Triclinic K2Ni3Si5O14 from first principles

The starting structure is that of K2Cu3Ge5O14 (P-1), with Cu replaced by Ni, and Ge replaced by Si.

Method
VASP relaxed the atoms and the lattice in PBE+U, with PBE PAW potentials (O, Si, K_sv, Ni_pv), a 520 eV cutoff, Gaussian smearing of 0.05 eV, U = 6.2 eV on Ni d and 4×3×3 k-points along the computed cell's own vectors. r2SCAN was run once at that geometry, with no U, from the same starting spins. The spins are collinear and spin–orbit coupling is left out, so no moment has an orbital part. An atom's moment is the part within a sphere round it, so the atoms' moments needn't add up to the cell's. In a test, such moments on V to Ni lay typically 0.2 to 0.4 μB from measured ordered moments. In a test, a search of spin orders like the one below ended with antiparallel spins for three in four known antiferromagnets, and with parallel ones for seven in eight ferromagnets.

Computing times, on virtual CPUs of a shared server
Method | k-points | Work | Runs | Total CPU time
PBE+U (VASP) | 4×3×3 | 1 cell of 24 atoms, relaxed | 7 | 3.2 h
r2SCAN (VASP) | 4×3×3 | 1 cell of 24 atoms, fixed geometry | 1 | 68 min
A total includes any relaxation, mostly from another method's geometry, and further runs for band edges, spin states, other properties or references, whose cells and meshes can differ.

The PBE+U formation energy is against the pure elements, each relaxed by the same method but with no U on Ni. It includes the fitted corrections of Wang et al. (2021) that the Materials Project uses: −0.687 eV for each O and −2.541 eV for each Ni. In a test on known compounds, such values lay typically 0.05 eV per atom from measured enthalpies, and over 0.18 in one case of ten. It doesn't show whether the crystal is stable against other compounds.

Results
Net spin moment of the 24-atom cell: PBE+U gives 6.00 μB, r2SCAN gives 6.00 μB
Formation energy: PBE+U gives −2.588 eV/atom
Volume: PBE+U gives 12.12 Å³ per atom

In PBE+U the state given has parallel spins, and a gap at the computed k-points. Its spins started with sizes of 3 μB on Ni. The crystal was first relaxed from a start with parallel spins, and two other patterns of signs were then tried at that geometry. The first state is the one given. The nearest other had antiparallel spins that don't cancel, with a net moment of 2.00 μB for this cell, and lay within 1 meV per atom of Ni of it, above or below. So small a difference leaves the true order open. The relaxation kept the symmetry of the atoms and their starting spins. Any distortions of under 0.02 Å were then averaged out.

Structure
The crystal is triclinic, P-1 (No. 2), with a = 5.864 Å, b = 6.807 Å, c = 7.533 Å, α = 87.7°, β = 75.6°, γ = 87.2°. These and the sites are of the conventional cell, and the computed one has 24 atoms.

Element | Site | Position | Spin moment in PBE+U (μB) | Spin moment in r2SCAN (μB)
O | 2i | 0.0829, 0.7764, 0.5453 | 0.01 | 0.02
O | 2i | 0.4239, 0.8300, 0.2181 | 0.03 | 0.05
O | 2i | 0.2121, 0.4979, 0.2896 | 0.00 | 0.01
O | 2i | 0.2321, 0.1677, 0.1189 | 0.03 | 0.04
O | 2i | 0.3872, 0.1793, 0.4343 | 0.05 | 0.07
O | 2i | 0.0467, 0.1888, 0.7731 | 0.05 | 0.08
O | 2i | 0.6824, 0.1201, 0.0958 | 0.07 | 0.11
Si | 2i | 0.1667, 0.7377, 0.3166 | 0.01 | 0.01
Si | 2i | 0.1944, 0.2569, 0.3245 | 0.01 | 0.01
Si | 1d | 1/2, 0, 0 | 0.00 | 0.00
K | 2i | 0.7149, 0.4935, 0.1773 | 0.00 | 0.00
Ni | 2i | 0.3441, 0.0225, 0.6671 | 1.78 | 1.68
Ni | 1a | 0, 0, 0 | 1.78 | 1.69